Trigonal Cu6Se3S from first principles

This crystal was built from Pd3S2 (R32) by replacing Pd by Cu, then replacing 75% of the S by Se in an ordered pattern.

How was it computed?
The DFT code relaxed the cell in r2SCAN, with the DFT code's soft PAW datasets, plane waves to 500 eV, Gaussian smearing of 0.1 eV. A copy was also relaxed with PBEsol and the machine-learned potential MACE-MPA-0.

Computing times, on virtual CPUs of a shared AMD EPYC server
Method | k-points | One run
r2SCAN | 6×6×6 | 85 s on 1 CPU
PBEsol | 6×6×6 | 69 s on 1 CPU
MACE-MPA-0 | n/a | under 1 s on 1 CPU
One run is the wall time to compute the 10-atom cell from scratch, at fixed geometry with those k-points, plus any analysis of its bands, orbitals and charges, which differs between methods.

The formation energy's elemental references include the S8 molecule. The density of states is a broadened average over interpolated bands, and can be 20% or more from the value at the Fermi level itself.

What does the calculation predict?
Property | r2SCAN | PBEsol | MACE-MPA-0
Formation energy (eV/atom) | −0.169 | −0.116 | −0.126
Volume per atom (Å³) | 16.37 | 15.76 | 17.02
Bulk modulus (GPa) | n/a | 87 | 55
Density of states within 0.4 eV of E_F (states/eV per atom) | 0.67 | 0.65 | n/a

It has no band gap in r2SCAN, and the states at the Fermi level are mainly Cu d and Se p.

What is known of its stability?
At 0 K, r2SCAN finds no imaginary vibration at the zone centre. Its r2SCAN energy of mixing from Cu3S2 and Cu3Se2 in the R32 structure is +3 meV/atom.

Where are the atoms?
data_Cu6Se3S
_symmetry_space_group_name_H-M 'R3'
_symmetry_Int_Tables_number 146
_cell_length_a 6.19
_cell_length_b 6.19
_cell_length_c 14.797
_cell_angle_alpha 90
_cell_angle_beta 90
_cell_angle_gamma 120
loop_
_atom_site_label
_atom_site_fract_x
_atom_site_fract_y
_atom_site_fract_z
Se1 0 0 0.1345
Se2 0 0 0.6308
Se3 0 0 0.3676
S1 0 0 0.8727
Cu1 0.0685 0.4202 0.1657
Cu2 0.4238 0.0887 0.3324